Relaxed structures: CHN

In CHN, every H atom was replaced by F, Cl or Br. Each began in the structure of CHN, and the atoms and the lattice relaxed within its symmetry.

CHN (Imm2), relaxed in HSE06+D3 (VASP) (doubtful: two programs disagree under rVV10):
{"group": "Imm2", "cell": {"a": 3.899, "b": 4.967, "c": 4.241}, "sites": [["C", "2a", 0, 0, 0.9959], ["H", "2a", 0, 0, 0.2514], ["N", "2a", 0, 0, 0.725]]}

CHN (Imm2), relaxed in rVV10 (our DFT code) (doubtful: two programs disagree under rVV10):
{"group": "Imm2", "cell": {"a": 3.917, "b": 4.531, "c": 4.266}, "sites": [["C", "2a", 0, 0, 0.9961], ["H", "2a", 0, 0, 0.2515], ["N", "2a", 0, 0, 0.7247]]}

CHN (Imm2), relaxed in r2SCAN+D3(BJ) (our DFT code) (doubtful: two programs disagree under rVV10):
{"group": "Imm2", "cell": {"a": 3.84, "b": 4.669, "c": 4.269}, "sites": [["C", "2a", 0, 0, 0.9959], ["H", "2a", 0, 0, 0.2494], ["N", "2a", 0, 0, 0.727]]}

CFN (Imm2), relaxed in rVV10 (our DFT code) (doubtful: two programs disagree under rVV10):
{"group": "Imm2", "cell": {"a": 4.104, "b": 4.322, "c": 5.351}, "sites": [["C", "2a", 0, 0, 0.0157], ["F", "2a", 0, 0, 0.7786], ["N", "2a", 0, 0, 0.2334]]}

CClN (Imm2), relaxed in rVV10 (our DFT code):
{"group": "Imm2", "cell": {"a": 3.748, "b": 5.959, "c": 5.599}, "sites": [["C", "2a", 0, 0, 0.9632], ["Cl", "2a", 0, 0, 0.2542], ["N", "2a", 0, 0, 0.7548]]}

CClN (Imm2), relaxed in r2SCAN+D3(BJ) (our DFT code):
{"group": "Imm2", "cell": {"a": 3.806, "b": 6.025, "c": 5.628}, "sites": [["C", "2a", 0, 0, 0.9638], ["Cl", "2a", 0, 0, 0.2504], ["N", "2a", 0, 0, 0.7581]]}

CClN (Imm2), relaxed in LDA (Quantum ESPRESSO):
{"group": "Imm2", "cell": {"a": 3.648, "b": 5.739, "c": 5.431}, "sites": [["C", "2a", 0, 0, 0.9636], ["Cl", "2a", 0, 0, 0.2594], ["N", "2a", 0, 0, 0.7493]]}

CBrN (Imm2), unstable to distortion according to a learned potential, relaxed in rVV10 (our DFT code) (doubtful: two programs disagree under rVV10):
{"group": "Imm2", "cell": {"a": 3.916, "b": 6.273, "c": 5.678}, "sites": [["Br", "2a", 0, 0, 0.2716], ["C", "2a", 0, 0, 0.9531], ["N", "2a", 0, 0, 0.7477]]}

CBrN (Imm2), unstable to distortion according to a learned potential, relaxed in LDA (Quantum ESPRESSO):
{"group": "Imm2", "cell": {"a": 3.835, "b": 6.095, "c": 5.507}, "sites": [["Br", "2a", 0, 0, 0.2774], ["C", "2a", 0, 0, 0.953], ["N", "2a", 0, 0, 0.7419]]}
